Relaxed structures: CaRu2GeAs

Biaxial strain was applied to CaRu2GeAs in the (100) plane. Positive strain is tensile. The atoms and the rest of the lattice relaxed, so that the only stress is the imposed one.

CaRu2GeAs (I4mm), relaxed in rVV10 (VASP):
{"group": "I4mm", "cell": {"a": 4.293, "c": 10.231}, "sites": [["As", "2a", 0, 0, 0.3672], ["Ca", "2a", 0, 0, 0], ["Ge", "2a", 0, 0, 0.6315], ["Ru", "4b", 0, 0.5, 0.2507]]}

CaRu2GeAs (I4mm), relaxed in r2SCAN-L (VASP):
{"group": "I4mm", "cell": {"a": 4.238, "c": 10.147}, "sites": [["As", "2a", 0, 0, 0.3672], ["Ca", "2a", 0, 0, 0.0001], ["Ge", "2a", 0, 0, 0.6312], ["Ru", "4b", 0, 0.5, 0.2508]]}

CaRu2GeAs (I4mm), relaxed in optB88-vdW (CP2K):
{"group": "I4mm", "cell": {"a": 4.267, "c": 10.189}, "sites": [["As", "2a", 0, 0, 0.3683], ["Ca", "2a", 0, 0, 0.9987], ["Ge", "2a", 0, 0, 0.6318], ["Ru", "4b", 0, 0.5, 0.2506]]}

CaRu2GeAs (I4mm), -0.5% biaxial strain in the (100) plane, relaxed in r2SCAN (our DFT code):
{"group": "Imm2", "cell": {"a": 4.197, "b": 4.233, "c": 10.05}, "sites": [["As", "2a", 0, 0, 0.6335], ["Ca", "2a", 0, 0, 0.0002], ["Ge", "2a", 0, 0, 0.3679], ["Ru", "2b", 0, 0.5, 0.2499], ["Ru", "2b", 0, 0.5, 0.7485]]}

CaRu2GeAs (I4mm), -0.5% biaxial strain in the (100) plane, relaxed in PBEsol (our DFT code):
{"group": "Imm2", "cell": {"a": 4.174, "b": 4.211, "c": 9.975}, "sites": [["As", "2a", 0, 0, 0.6323], ["Ca", "2a", 0, 0, 0.0001], ["Ge", "2a", 0, 0, 0.3696], ["Ru", "2b", 0, 0.5, 0.2497], ["Ru", "2b", 0, 0.5, 0.7482]]}

CaRu2GeAs (I4mm), -0.5% biaxial strain in the (100) plane, relaxed in rVV10 (VASP):
{"group": "Imm2", "cell": {"a": 4.272, "b": 4.31, "c": 10.18}, "sites": [["As", "2a", 0, 0, 0.6326], ["Ca", "2a", 0, 0, 0], ["Ge", "2a", 0, 0, 0.3688], ["Ru", "2b", 0, 0.5, 0.25], ["Ru", "2b", 0, 0.5, 0.7485]]}

CaRu2GeAs (I4mm), -0.5% biaxial strain in the (100) plane, relaxed in r2SCAN+SOC (our DFT code):
{"group": "Imm2", "cell": {"a": 4.196, "b": 4.232, "c": 10.058}, "sites": [["As", "2a", 0, 0, 0.6334], ["Ca", "2a", 0, 0, 0.0002], ["Ge", "2a", 0, 0, 0.368], ["Ru", "2b", 0, 0.5, 0.2499], ["Ru", "2b", 0, 0.5, 0.7485]]}

CaRu2GeAs (I4mm), -0.5% biaxial strain in the (100) plane, relaxed in r2SCAN-L (VASP):
{"group": "Imm2", "cell": {"a": 4.217, "b": 4.253, "c": 10.094}, "sites": [["As", "2a", 0, 0, 0.6325], ["Ca", "2a", 0, 0, 0.9998], ["Ge", "2a", 0, 0, 0.3693], ["Ru", "2b", 0, 0.5, 0.2499], ["Ru", "2b", 0, 0.5, 0.7484]]}

CaRu2GeAs (I4mm), -0.5% biaxial strain in the (100) plane, relaxed in HSE06 (our DFT code):
{"group": "Imm2", "cell": {"a": 4.203, "b": 4.235, "c": 9.934}, "sites": [["As", "2a", 0, 0, 0.6356], ["Ca", "2a", 0, 0, 0], ["Ge", "2a", 0, 0, 0.3665], ["Ru", "2b", 0, 0.5, 0.2496], ["Ru", "2b", 0, 0.5, 0.7483]]}

CaRu2GeAs (I4mm), -0.5% biaxial strain in the (100) plane, relaxed in optB88-vdW (CP2K):
{"group": "Imm2", "cell": {"a": 4.246, "b": 4.284, "c": 10.138}, "sites": [["As", "2a", 0, 0, 0.6314], ["Ca", "2a", 0, 0, 0.0012], ["Ge", "2a", 0, 0, 0.3685], ["Ru", "2b", 0, 0.5, 0.2502], ["Ru", "2b", 0, 0.5, 0.7486]]}

CaRu2GeAs (I4mm), +0.5% biaxial strain in the (100) plane, relaxed in r2SCAN (our DFT code):
{"group": "Imm2", "cell": {"a": 4.203, "b": 4.24, "c": 10.151}, "sites": [["As", "2a", 0, 0, 0.3658], ["Ca", "2a", 0, 0, 0.9998], ["Ge", "2a", 0, 0, 0.6329], ["Ru", "2b", 0, 0.5, 0.2515], ["Ru", "2b", 0, 0.5, 0.7501]]}

CaRu2GeAs (I4mm), +0.5% biaxial strain in the (100) plane, relaxed in PBEsol (our DFT code):
{"group": "Imm2", "cell": {"a": 4.179, "b": 4.216, "c": 10.075}, "sites": [["As", "2a", 0, 0, 0.3671], ["Ca", "2a", 0, 0, 0.9998], ["Ge", "2a", 0, 0, 0.6311], ["Ru", "2b", 0, 0.5, 0.2518], ["Ru", "2b", 0, 0.5, 0.7503]]}

CaRu2GeAs (I4mm), +0.5% biaxial strain in the (100) plane, relaxed in rVV10 (VASP):
{"group": "Imm2", "cell": {"a": 4.276, "b": 4.315, "c": 10.283}, "sites": [["As", "2a", 0, 0, 0.3669], ["Ca", "2a", 0, 0, 0], ["Ge", "2a", 0, 0, 0.6318], ["Ru", "2b", 0, 0.5, 0.2515], ["Ru", "2b", 0, 0.5, 0.7499]]}

CaRu2GeAs (I4mm), +0.5% biaxial strain in the (100) plane, relaxed in r2SCAN+SOC (our DFT code):
{"group": "Imm2", "cell": {"a": 4.202, "b": 4.238, "c": 10.159}, "sites": [["As", "2a", 0, 0, 0.3659], ["Ca", "2a", 0, 0, 0.9998], ["Ge", "2a", 0, 0, 0.6328], ["Ru", "2b", 0, 0.5, 0.2515], ["Ru", "2b", 0, 0.5, 0.7501]]}

CaRu2GeAs (I4mm), +0.5% biaxial strain in the (100) plane, relaxed in r2SCAN-L (VASP):
{"group": "Imm2", "cell": {"a": 4.223, "b": 4.259, "c": 10.196}, "sites": [["As", "2a", 0, 0, 0.3668], ["Ca", "2a", 0, 0, 0], ["Ge", "2a", 0, 0, 0.6317], ["Ru", "2b", 0, 0.5, 0.2515], ["Ru", "2b", 0, 0.5, 0.7501]]}

CaRu2GeAs (I4mm), +0.5% biaxial strain in the (100) plane, relaxed in HSE06 (our DFT code):
{"group": "Imm2", "cell": {"a": 4.212, "b": 4.245, "c": 10.034}, "sites": [["As", "2a", 0, 0, 0.3635], ["Ca", "2a", 0, 0, 0], ["Ge", "2a", 0, 0, 0.6345], ["Ru", "2b", 0, 0.5, 0.2517], ["Ru", "2b", 0, 0.5, 0.7504]]}

CaRu2GeAs (I4mm), +0.5% biaxial strain in the (100) plane, relaxed in optB88-vdW (CP2K):
{"group": "Imm2", "cell": {"a": 4.25, "b": 4.288, "c": 10.24}, "sites": [["As", "2a", 0, 0, 0.3681], ["Ca", "2a", 0, 0, 0.9987], ["Ge", "2a", 0, 0, 0.6321], ["Ru", "2b", 0, 0.5, 0.2515], ["Ru", "2b", 0, 0.5, 0.7498]]}

CaRu2GeAs (I4mm), +1% biaxial strain in the (100) plane, relaxed in r2SCAN (our DFT code):
{"group": "Imm2", "cell": {"a": 4.188, "b": 4.261, "c": 10.201}, "sites": [["As", "2a", 0, 0, 0.3655], ["Ca", "2a", 0, 0, 0.9997], ["Ge", "2a", 0, 0, 0.6333], ["Ru", "2b", 0, 0.5, 0.2522], ["Ru", "2b", 0, 0.5, 0.7494]]}

CaRu2GeAs (I4mm), +1% biaxial strain in the (100) plane, relaxed in PBEsol (our DFT code):
{"group": "Imm2", "cell": {"a": 4.162, "b": 4.237, "c": 10.126}, "sites": [["As", "2a", 0, 0, 0.3669], ["Ca", "2a", 0, 0, 0.9998], ["Ge", "2a", 0, 0, 0.6314], ["Ru", "2b", 0, 0.5, 0.2526], ["Ru", "2b", 0, 0.5, 0.7495]]}

CaRu2GeAs (I4mm), +1% biaxial strain in the (100) plane, relaxed in rVV10 (VASP):
{"group": "Imm2", "cell": {"a": 4.259, "b": 4.336, "c": 10.334}, "sites": [["As", "2a", 0, 0, 0.3667], ["Ca", "2a", 0, 0, 0.9999], ["Ge", "2a", 0, 0, 0.6321], ["Ru", "2b", 0, 0.5, 0.2523], ["Ru", "2b", 0, 0.5, 0.7491]]}

CaRu2GeAs (I4mm), +1% biaxial strain in the (100) plane, relaxed in r2SCAN+SOC (our DFT code):
{"group": "Imm2", "cell": {"a": 4.187, "b": 4.259, "c": 10.209}, "sites": [["As", "2a", 0, 0, 0.3656], ["Ca", "2a", 0, 0, 0.9997], ["Ge", "2a", 0, 0, 0.6332], ["Ru", "2b", 0, 0.5, 0.2522], ["Ru", "2b", 0, 0.5, 0.7494]]}

CaRu2GeAs (I4mm), +1% biaxial strain in the (100) plane, relaxed in r2SCAN-L (VASP):
{"group": "Imm2", "cell": {"a": 4.207, "b": 4.28, "c": 10.246}, "sites": [["As", "2a", 0, 0, 0.3665], ["Ca", "2a", 0, 0, 0.9998], ["Ge", "2a", 0, 0, 0.6321], ["Ru", "2b", 0, 0.5, 0.2523], ["Ru", "2b", 0, 0.5, 0.7493]]}

CaRu2GeAs (I4mm), +1% biaxial strain in the (100) plane, relaxed in HSE06 (our DFT code):
{"group": "Imm2", "cell": {"a": 4.2, "b": 4.266, "c": 10.084}, "sites": [["As", "2a", 0, 0, 0.363], ["Ca", "2a", 0, 0, 0], ["Ge", "2a", 0, 0, 0.635], ["Ru", "2b", 0, 0.5, 0.2523], ["Ru", "2b", 0, 0.5, 0.7498]]}

CaRu2GeAs (I4mm), +1% biaxial strain in the (100) plane, relaxed in optB88-vdW (CP2K):
{"group": "Imm2", "cell": {"a": 4.233, "b": 4.31, "c": 10.29}, "sites": [["As", "2a", 0, 0, 0.3678], ["Ca", "2a", 0, 0, 0.9986], ["Ge", "2a", 0, 0, 0.6324], ["Ru", "2b", 0, 0.5, 0.2523], ["Ru", "2b", 0, 0.5, 0.7489]]}

CaRu2GeAs (I4mm), +1% biaxial strain in the (100) plane, other dimensions held, relaxed in r2SCAN (our DFT code):
{"group": "Imm2", "cell": {"a": 4.219, "b": 4.261, "c": 10.201}, "sites": [["As", "2a", 0, 0, 0.3648], ["Ca", "2a", 0, 0, 0.9998], ["Ge", "2a", 0, 0, 0.6339], ["Ru", "2b", 0, 0.5, 0.2516], ["Ru", "2b", 0, 0.5, 0.75]]}

CaRu2GeAs (I4mm), +1% biaxial strain in the (100) plane, other dimensions held, relaxed in PBEsol (our DFT code):
{"group": "Imm2", "cell": {"a": 4.195, "b": 4.237, "c": 10.126}, "sites": [["As", "2a", 0, 0, 0.3662], ["Ca", "2a", 0, 0, 0.9998], ["Ge", "2a", 0, 0, 0.632], ["Ru", "2b", 0, 0.5, 0.2519], ["Ru", "2b", 0, 0.5, 0.7502]]}

CaRu2GeAs (I4mm), +1% biaxial strain in the (100) plane, other dimensions held, relaxed in rVV10 (VASP):
{"group": "Imm2", "cell": {"a": 4.293, "b": 4.336, "c": 10.334}, "sites": [["As", "2a", 0, 0, 0.366], ["Ca", "2a", 0, 0, 0], ["Ge", "2a", 0, 0, 0.6328], ["Ru", "2b", 0, 0.5, 0.2515], ["Ru", "2b", 0, 0.5, 0.7498]]}

CaRu2GeAs (I4mm), +1% biaxial strain in the (100) plane, other dimensions held, relaxed in r2SCAN+SOC (our DFT code):
{"group": "Imm2", "cell": {"a": 4.217, "b": 4.259, "c": 10.209}, "sites": [["As", "2a", 0, 0, 0.3649], ["Ca", "2a", 0, 0, 0.9998], ["Ge", "2a", 0, 0, 0.6338], ["Ru", "2b", 0, 0.5, 0.2516], ["Ru", "2b", 0, 0.5, 0.75]]}

CaRu2GeAs (I4mm), +1% biaxial strain in the (100) plane, other dimensions held, relaxed in r2SCAN-L (VASP):
{"group": "Imm2", "cell": {"a": 4.238, "b": 4.28, "c": 10.246}, "sites": [["As", "2a", 0, 0, 0.3659], ["Ca", "2a", 0, 0, 0.9999], ["Ge", "2a", 0, 0, 0.6328], ["Ru", "2b", 0, 0.5, 0.2516], ["Ru", "2b", 0, 0.5, 0.7499]]}

CaRu2GeAs (I4mm), +1% biaxial strain in the (100) plane, other dimensions held, relaxed in HSE06 (our DFT code):
{"group": "Imm2", "cell": {"a": 4.224, "b": 4.266, "c": 10.084}, "sites": [["As", "2a", 0, 0, 0.3625], ["Ca", "2a", 0, 0, 0.0001], ["Ge", "2a", 0, 0, 0.6355], ["Ru", "2b", 0, 0.5, 0.2518], ["Ru", "2b", 0, 0.5, 0.7502]]}

CaRu2GeAs (I4mm), +1% biaxial strain in the (100) plane, other dimensions held, relaxed in optB88-vdW (CP2K):
{"group": "Imm2", "cell": {"a": 4.267, "b": 4.31, "c": 10.29}, "sites": [["As", "2a", 0, 0, 0.3672], ["Ca", "2a", 0, 0, 0.9987], ["Ge", "2a", 0, 0, 0.6331], ["Ru", "2b", 0, 0.5, 0.2515], ["Ru", "2b", 0, 0.5, 0.7496]]}
